AlGa4NP4 (P1)

AlGa4NP4 was derived from Al5NP4 (I-4; itself made from AlP by substitution) by replacing 80% of the Al by Ga in an ordered pattern.

Method
The geometry is from HSE06 (VASP, 520 eV cutoff). Values from r2SCAN (VASP) follow a separate relaxation.

Computing times, on virtual CPUs of a shared AMD EPYC server
Method | k-points | One run
HSE06 (VASP) | 3×3×3 | 27 min on 16 CPUs
r2SCAN (VASP) | 5×5×5 | 3.9 min on 8 CPUs
r2SCAN+D4 (VASP) | 5×5×5 | 12 min on 2 CPUs
TASK (VASP) | 5×5×5 | 11 min on 2 CPUs
PBE0 (VASP) | 3×3×3 | 8.7 min on 16 CPUs
One run is the wall time to compute the 10-atom cell from scratch, at fixed geometry with those k-points, plus any analysis of its bands, orbitals and charges, which differs between methods. Semilocal runs correct the energies, forces and stresses of HSE06 (VASP) for a coarse k-mesh, and a single run's time leaves them out.

The formation energy's elemental references include orthorhombic P. The HSE06 k-mesh is coarse, which can put its gap about 0.05 eV off.

Structure
The crystal is triclinic, P1 (No. 1), with a = 5.258 Å, b = 6.421 Å, c = 6.430 Å, α = 80.5°, β = 65.9°, γ = 65.9°. Its sites are N (0.501, 0.004, 0.002); Ga (0.892, 0.734, 0.911), (0.197, 0.910, 0.267), (0.374, 0.092, 0.733), (0.751, 0.500, 0.500); Al (0.535, 0.259, 0.088); P (0.706, 0.191, 0.392), (0.896, 0.394, 0.813), (0.107, 0.605, 0.188), (0.291, 0.811, 0.607).

Properties
Property | Method and value
Band gap (eV) | HSE06 gives 2.35, r2SCAN gives 1.94
Formation energy (eV/atom) | HSE06 gives −0.521, r2SCAN gives −0.552
Volume per atom (Å³) | HSE06 gives 18.09, r2SCAN gives 18.05

In HSE06 the gap is indirect; the valence edge is mainly P p. The tight-binding model GFN1-xTB disagrees on the volume per atom, giving 20.11 Å³. PBE0 typically makes a semiconductor's gap 0.5 eV too wide. The hybrid PBE0 in the program VASP disagrees on the band gap, giving 3.04 eV.

Stability
At 0 K, the machine-learned potential MACE-MPA-0+D3(BJ) finds no imaginary vibration in a supercell of 80 atoms. Its HSE06 energy of mixing from Al5NP4 and Ga5NP4 in the I-4 structure is −7 meV/atom.